Relaxed structures: LiPd

Films of LiPd with (11-20) faces were cut to different thicknesses. Each has the bulk's composition, and bare surfaces. The in-plane lattice was held at the bulk's, and all atoms relaxed.

The (11-20) surface of LiPd (P-6m2), 5.5 Å film, relaxed in PBEsol (VASP):
8
Lattice="4.1431 0 0 0 4.7477 0 0 0 17.1194" pbc="T T F"
Li 0 2.497 6.187
Pd 2.072 0.718 6.582
Li 0 0.047 7.854
Pd 2.072 3.068 7.864
Pd 2.072 0.694 9.255
Li 0 2.421 9.265
Pd 2.072 3.092 10.537
Li 0 0.124 10.933

The (11-20) surface of LiPd (P-6m2), 6.9 Å film, relaxed in PBEsol (VASP):
10
Lattice="4.1431 0 0 0 4.7477 0 0 0 18.4926" pbc="T T F"
Li 0 2.499 6.236
Pd 2.072 0.744 6.623
Li 0 0.019 7.809
Pd 2.072 3.103 7.866
Pd 2.072 0.732 9.246
Li 0 2.363 9.246
Pd 2.072 3.103 10.626
Li 0 0.019 10.684
Pd 2.072 0.744 11.87
Li 0 2.499 12.256

The (11-20) surface of LiPd (P-6m2), 8.2 Å film, relaxed in PBEsol (VASP):
12
Lattice="4.1431 0 0 0 4.7477 0 0 0 19.8657" pbc="T T F"
Li 0 2.506 6.16
Pd 2.072 0.773 6.622
Li 0 0.021 7.797
Pd 2.072 3.121 7.877
Li 0 2.342 9.167
Pd 2.072 0.733 9.269
Pd 2.072 3.107 10.597
Li 0 4.716 10.699
Pd 2.072 0.747 11.989
Li 0 2.395 12.069
Pd 2.072 3.146 13.244
Li 0 0.132 13.705

The (11-20) surface of LiPd (P-6m2), 9.6 Å film, relaxed in PBEsol (VASP):
14
Lattice="4.1431 0 0 0 4.7477 0 0 0 21.2389" pbc="T T F"
Li 0 2.525 6.193
Pd 2.072 0.777 6.631
Li 0 0.034 7.789
Pd 2.072 3.125 7.879
Li 0 2.35 9.173
Pd 2.072 0.737 9.281
Pd 2.072 3.105 10.619
Li 0 4.701 10.619
Pd 2.072 0.737 11.957
Li 0 2.35 12.065
Li 0 0.034 13.45
Pd 2.072 3.125 13.36
Pd 2.072 0.777 14.608
Li 0 2.525 15.046
